Trigonal Ag4CuS2 from first principles

The starting structure is a calculated one from the Alexandria database (agm003460748).

We optimised the atoms and lattice with plane-wave r2SCAN in VASP, keeping the symmetry. For comparison we relaxed it with PBEsol (VASP), the machine-learned potential PET-OMat-S and BEEF-vdW (VASP).

Computing times, on virtual CPUs of a shared Intel Xeon server
Method | k-points | One run
r2SCAN (VASP) | 11×11×11 | not given
r2SCAN (GPAW) | 11×11×11 | 10 min on 8 CPUs
PBEsol (VASP) | 11×11×11 | not given
BEEF-vdW (VASP) | 11×11×11 | not given
PET-OMat-S | n/a | under 1 s on 1 CPU
One run is the wall time to compute the 7-atom cell from scratch, at fixed geometry with those k-points, plus any analysis of its bands, orbitals and charges, which differs between methods.

The formation energy's elemental references include the S8 molecule. BEEF-vdW is a GGA with nonlocal correlation for dispersion forces, fitted with surface chemistry in mind. The density of states is a broadened average over interpolated bands, and can be 20% or more from the value at the Fermi level itself. A review of the runs doubts the density of states, as the average over energy may be far from the value at the Fermi level itself, and can even change the other way.

The crystal is trigonal (R-3m). Its primitive cell in extended XYZ format, in Å:
7
Lattice="4.5193 0 0 -2.2597 -3.9138 0 0 2.6092 -7.2248" pbc="T T T"
S 2.26 -1.305 -4.972
S 0 0 -2.252
Cu 0 0 0
Ag 2.26 -1.305 -2.117
Ag 0 0 -5.108
Ag 2.26 1.305 -6.472
Ag 0 -2.609 -0.753

Formation energy (eV/atom): r2SCAN gives −0.045, PBEsol gives −0.002, PET-OMat-S gives −0.001, BEEF-vdW gives −0.015
Volume per atom (Å³): r2SCAN gives 18.26, PBEsol gives 17.35, PET-OMat-S gives 18.75, BEEF-vdW gives 19.43
Density of states at E_F (states/eV per atom): r2SCAN gives 0.35, PBEsol gives 0.31, BEEF-vdW gives 0.39

It has no band gap in r2SCAN.

At 0 K, PET-OMat-S finds it unstable against strain.